CoZnV4O8 (I-4)

The starting structure is that of CoZn3Fe8O16 (P-4m2), with Fe replaced by V, and the Zn on one of its sites replaced by Co.

VASP relaxed the atoms and the lattice in PBE+U, with PBE PAW potentials (O, V_pv, Co, Zn), a 520 eV cutoff, Gaussian smearing of 0.05 eV, U = 3.25 eV on V d, U = 3.32 eV on Co d and 5×5×5 k-points along the computed cell's own vectors. r2SCAN was run once at that geometry, with no U, from the same starting spins. The spins are collinear and spin–orbit coupling is left out, so no moment has an orbital part. An atom's moment is the part within a sphere round it, so the atoms' moments needn't add up to the cell's. In a test, such moments on V to Ni lay typically 0.2 to 0.4 μB from measured ordered moments. In a test, a search of spin orders like the one below ended with antiparallel spins for three in four known antiferromagnets, and with parallel ones for seven in eight ferromagnets.

Computing times, on virtual CPUs of a shared server
Method | k-points | Work | Runs | Total CPU time
PBE+U (VASP) | 5×5×5 | 1 cell of 14 atoms, relaxed | 15 | 7.2 h
r2SCAN (VASP) | 5×5×5 | 1 cell of 14 atoms, fixed geometry | 1 | 80 min
A total includes any relaxation, mostly from another method's geometry, and further runs for band edges, spin states, other properties or references, whose cells and meshes can differ.

The relaxed crystal lies within 0.1 Å of the higher symmetry I-4m2. In a test of crystals so near a higher symmetry, about one in twenty had stopped over 1 meV per atom short of its minimum. The PBE+U formation energy is against the pure elements, each relaxed by the same method but with no U on V or Co. It includes the fitted corrections of Wang et al. (2021) that the Materials Project uses: −0.687 eV for each O, −1.700 eV for each V and −1.638 eV for each Co. In a test on known compounds, such values lay typically 0.05 eV per atom from measured enthalpies, and over 0.18 in one case of ten. It doesn't show whether the crystal is stable against other compounds.

The crystal is tetragonal, I-4 (No. 82), with a = 6.085 Å, c = 8.476 Å. These and the sites are of the conventional cell, and the computed one has 14 atoms.

Element | Site | Position | Spin moment in PBE+U (μB) | Spin moment in r2SCAN (μB)
O | 8g | 0.0064, 0.2284, 0.6157 | −0.01 | −0.01
O | 8g | 0.0063, 0.7287, 0.1341 | −0.05 | −0.06
V | 8g | 0.0003, 0.2504, 0.3747 | 1.88 | 1.83
Co | 2a | 0, 0, 0 | −2.66 | −2.56
Zn | 2d | 1/2, 0, 1/4 | 0.02 | 0.03

Net spin moment of the 14-atom cell: PBE+U gives 5.00 μB, r2SCAN gives 5.00 μB
Formation energy: PBE+U gives −2.300 eV/atom
Volume: PBE+U gives 11.21 Å³ per atom

In PBE+U the state given has antiparallel spins that don't cancel, and a gap at the computed k-points. Its spins started with sizes of 3 μB on V and 4 μB on Co. The crystal was first relaxed from a start with parallel spins, and two other patterns of signs were then tried at that geometry. The lower lay 24 meV per atom of Co or V below the first state, so it was relaxed in its turn and was taken further. The first had parallel spins, with a net moment of 11.00 μB for this cell. An order that wasn't tried may lie lower. While the symmetry was kept, the lowest of these states had partly filled d levels and no gap. So it was relaxed again with no symmetry, which lets the d orbitals fill otherwise. That lowered it by 98 meV per atom, and gave the structure and values here. The orders weren't compared again. Any distortions of under 0.02 Å were then averaged out. The crystal started in the space group F-43m and ended in I-4. That change may belong to this one state at 0 K, and need not be seen in a sample.